Orthorhombic Hf2TiMoSi4 from first principles

The starting structure is that of TiSi (Pmm2), with 1/2 of the Ti replaced by Hf and 1/4 of the Ti replaced by Mo in one ordered arrangement.

How was it computed?
We optimised the atoms and lattice with plane-wave PBE in Quantum ESPRESSO, keeping the symmetry. We then ran SCAN (VASP) on the result. For comparison we relaxed it with the machine-learned potential PET-OMAD-S.

Computing times, on virtual CPUs of a shared server
Method | k-points | One run
PBE (Quantum ESPRESSO) | 10×5×8 | 2.4 min on 8 CPUs
SCAN (VASP) | 10×5×8 | not given
PET-OMAD-S | n/a | under 1 s on 1 CPU
One run is the wall time to compute the 8-atom cell from scratch, at fixed geometry with those k-points, plus any analysis of its bands, orbitals and charges, which differs between methods.

A machine-learned potential finds that this structure, once disturbed, distorts and gains at least 138 meV per atom. The density of states is a broadened average over interpolated bands, and can be 20% or more from the value at the Fermi level itself.

Where are the atoms?
The crystal is orthorhombic (Pmmm). Its primitive cell in POSCAR format:
Hf2TiMoSi4
1.0
3.701 0 0
0 7.5457 0
0 0 4.5952
Si Ti Mo Hf
4 1 1 2
Direct
0 0.7656 0.5508
0 0.2344 0.5508
0.5 0.2387 0.0508
0.5 0.7613 0.0508
0.5 0 0.5508
0 0 0.0508
0 0.5 0.0508
0.5 0.5 0.5508

What does the calculation predict?
Property | Method and value
Formation energy (eV/atom) | PBE gives −0.350, PET-OMAD-S gives −0.432
Volume per atom (Å³) | PBE gives 16.04, PET-OMAD-S gives 15.63
Density of states at E_F (states/eV per atom) | PBE gives 0.61, SCAN gives 0.51

It has no band gap in PBE, and the states at the Fermi level are mainly Hf d, Mo d and Ti d.

What is known of its stability?
At 0 K, PET-OMAD-S finds it unstable against strain.